Relaxed structures: Au3Cu

The amount of Cr in Au3Cu was varied, by putting it in place of one Au atom in cells of 32, 16 and 8 atoms. In each cell the atoms and the lattice relaxed.

Au3Cu (Pm-3m), relaxed in LDA (GPAW):
{"group": "Pm-3m", "cell": {"a": 3.961}, "sites": [["Au", "3c", 0, 0.5, 0.5], ["Cu", "1a", 0, 0, 0]]}

Cr substituting for Au in Au3Cu (Pm-3m), 4.17% Cr, spin-polarized, relaxed in PBEsol (our DFT code):
{"group": "P4/mmm", "cell": {"a": 7.968, "c": 7.879}, "sites": [["Au", "1b", 0, 0, 0.5], ["Au", "1c", 0.5, 0.5, 0], ["Au", "1d", 0.5, 0.5, 0.5], ["Au", "2e", 0, 0.5, 0.5], ["Au", "2f", 0, 0.5, 0], ["Au", "8s", 0, 0.2473, 0.2443], ["Au", "8t", 0.2494, 0.5, 0.2513], ["Cr", "1a", 0, 0, 0], ["Cu", "4j", 0.2493, 0.2493, 0], ["Cu", "4k", 0.2485, 0.2485, 0.5]]}

Cr substituting for Au in Au3Cu (Pm-3m), 4.17% Cr, spin-polarized, relaxed in r2SCAN (our DFT code):
{"group": "P4/mmm", "cell": {"a": 8.062, "c": 7.912}, "sites": [["Au", "1b", 0, 0, 0.5], ["Au", "1c", 0.5, 0.5, 0], ["Au", "1d", 0.5, 0.5, 0.5], ["Au", "2e", 0, 0.5, 0.5], ["Au", "2f", 0, 0.5, 0], ["Au", "8s", 0, 0.2474, 0.2442], ["Au", "8t", 0.2494, 0.5, 0.2516], ["Cr", "1a", 0, 0, 0], ["Cu", "4j", 0.2506, 0.2506, 0], ["Cu", "4k", 0.2485, 0.2485, 0.5]]}

Cr substituting for Au in Au3Cu (Pm-3m), 4.17% Cr, spin-polarized, relaxed in HSE06 (our DFT code):
{"group": "P4/mmm", "cell": {"a": 8.074, "c": 7.974}, "sites": [["Au", "1b", 0, 0, 0.5], ["Au", "1c", 0.5, 0.5, 0], ["Au", "1d", 0.5, 0.5, 0.5], ["Au", "2e", 0, 0.5, 0.5], ["Au", "2f", 0, 0.5, 0], ["Au", "8s", 0, 0.2481, 0.2459], ["Au", "8t", 0.2495, 0.5, 0.2513], ["Cr", "1a", 0, 0, 0], ["Cu", "4j", 0.2512, 0.2512, 0], ["Cu", "4k", 0.2491, 0.2491, 0.5]]}

Cr substituting for Au in Au3Cu (Pm-3m), 8.33% Cr, spin-polarized, relaxed in PBEsol (our DFT code):
{"group": "I4/mmm", "cell": {"a": 7.946, "c": 7.878}, "sites": [["Au", "2b", 0, 0, 0.5], ["Au", "4c", 0, 0.5, 0], ["Au", "16n", 0, 0.2479, 0.2434], ["Cr", "2a", 0, 0, 0], ["Cu", "8h", 0.2491, 0.2491, 0.5]]}

Cr substituting for Au in Au3Cu (Pm-3m), 8.33% Cr, spin-polarized, relaxed in r2SCAN (our DFT code):
{"group": "I4/mmm", "cell": {"a": 8.054, "c": 7.891}, "sites": [["Au", "2b", 0, 0, 0.5], ["Au", "4c", 0, 0.5, 0], ["Au", "16n", 0, 0.248, 0.2431], ["Cr", "2a", 0, 0, 0], ["Cu", "8h", 0.2482, 0.2482, 0.5]]}

Cr substituting for Au in Au3Cu (Pm-3m), 8.33% Cr, spin-polarized, relaxed in HSE06 (our DFT code):
{"group": "I4/mmm", "cell": {"a": 8.087, "c": 7.918}, "sites": [["Au", "2b", 0, 0, 0.5], ["Au", "4c", 0, 0.5, 0], ["Au", "16n", 0, 0.2485, 0.2448], ["Cr", "2a", 0, 0, 0], ["Cu", "8h", 0.2481, 0.2481, 0.5]]}

Cr substituting for Au in Au3Cu (Pm-3m), 16.7% Cr, spin-polarized, relaxed in PBEsol (our DFT code):
{"group": "I4/mmm", "cell": {"a": 5.62, "c": 7.826}, "sites": [["Au", "2a", 0, 0, 0], ["Au", "8f", 0.25, 0.25, 0.25], ["Cr", "2b", 0, 0, 0.5], ["Cu", "4c", 0, 0.5, 0]]}

Cr substituting for Au in Au3Cu (Pm-3m), 16.7% Cr, spin-polarized, relaxed in LDA (GPAW):
{"group": "I4/mmm", "cell": {"a": 5.608, "c": 7.749}, "sites": [["Au", "2a", 0, 0, 0], ["Au", "8f", 0.25, 0.25, 0.25], ["Cr", "2b", 0, 0, 0.5], ["Cu", "4c", 0, 0.5, 0]]}

Cr substituting for Au in Au3Cu (Pm-3m), 16.7% Cr, spin-polarized, relaxed in r2SCAN (our DFT code):
{"group": "I4/mmm", "cell": {"a": 5.718, "c": 7.789}, "sites": [["Au", "2a", 0, 0, 0], ["Au", "8f", 0.25, 0.25, 0.25], ["Cr", "2b", 0, 0, 0.5], ["Cu", "4c", 0, 0.5, 0]]}

Cr substituting for Au in Au3Cu (Pm-3m), 16.7% Cr, spin-polarized, relaxed in HSE06 (our DFT code):
{"group": "I4/mmm", "cell": {"a": 5.719, "c": 7.897}, "sites": [["Au", "2a", 0, 0, 0], ["Au", "8f", 0.25, 0.25, 0.25], ["Cr", "2b", 0, 0, 0.5], ["Cu", "4c", 0, 0.5, 0]]}
